Tetragonal Sc2MnGa from first principles

Sc2MnGa was derived from Sc2CoGa (P4/mmm) by replacing Co by Mn.

We optimised the atoms and lattice with plane-wave r2SCAN in VASP, keeping the symmetry. For comparison we relaxed it with PBEsol (VASP), the machine-learned potential MACE-MPA-0 and MS-B86bl (VASP).

Computing times, on virtual CPUs of a shared Intel Xeon server
Method | k-points | One run
r2SCAN (VASP) | 12×12×6 | not given
PBEsol (VASP) | 12×12×6 | not given
MS-B86bl (VASP) | 12×12×6 | not given
r2SCAN+SOC (VASP) | 12×12×6 | not given
MACE-MPA-0 | n/a | under 1 s on 1 CPU
PBEsol+DMFT (w2dynamics) | 16×16×8 | 5.3 min on 8 CPUs
One run is the wall time to compute the 4-atom cell from scratch, at fixed geometry with those k-points, plus any analysis of its bands, orbitals and charges, which differs between methods. DMFT's k-points and times are for primitive cells, which can have fewer atoms, and one run covers its bands and all the iterations of its loop.

r2SCAN tends to overstate a metal's moments. The formation energy's elemental references include antiferromagnetic fcc Mn. MS-B86bl is a meta-GGA “made simple”, meant for molecules on metals. The density of states is a broadened average over interpolated bands, and can be 20% or more from the value at the Fermi level itself. Bulk Sc2MnGa was computed with parallel spins. At its relaxed geometry under PBEsol, the lower of two antiparallel starts ends within 15 meV per magnetic atom, so the true order is left open. That test may not hold for r2SCAN, which finds much larger moments.

The crystal is tetragonal (P4/mmm). Its primitive cell in extended XYZ format, in Å:
4
Lattice="3.3803 0 0 0 3.3803 0 0 0 6.666" pbc="T T T"
Sc 0 0 1.663
Sc 0 0 5.003
Mn 1.69 1.69 0
Ga 1.69 1.69 3.333

At 0 K, PBEsol finds no imaginary vibration at the zone centre.

Property | Method and value
Formation energy (eV/atom) | r2SCAN gives −0.402, PBEsol gives −0.290, MACE-MPA-0 gives −0.328, MS-B86bl gives −0.342
Spin moment per atom (μB) | r2SCAN gives 0.74, PBEsol gives 0.28, MS-B86bl gives 0.72
Volume per atom (Å³) | r2SCAN gives 19.04, PBEsol gives 16.94, MACE-MPA-0 gives 18.20, MS-B86bl gives 19.17
Bulk modulus (GPa) | r2SCAN gives 74, PBEsol gives 88, MACE-MPA-0 gives 55
Density of states at E_F (states/eV per atom) | r2SCAN gives 0.79, PBEsol gives 1.05, MS-B86bl gives 0.83
Shear modulus (GPa) | r2SCAN gives 44, PBEsol gives 44, MACE-MPA-0 gives 44

It has no band gap in r2SCAN, and the states at the Fermi level are mainly Sc d and Mn d. Dynamical mean-field theory (PBEsol+DMFT in w2dynamics; U = 6 eV and J = 0.76 eV on Mn d) describes the paramagnet at 600 K. Such results depend on U and J. The paramagnet is a bad metal, in which d electrons of Mn scatter too strongly to form quasiparticles, so it has no mass enhancement. It has unscreened d moments of up to 3.1 μB.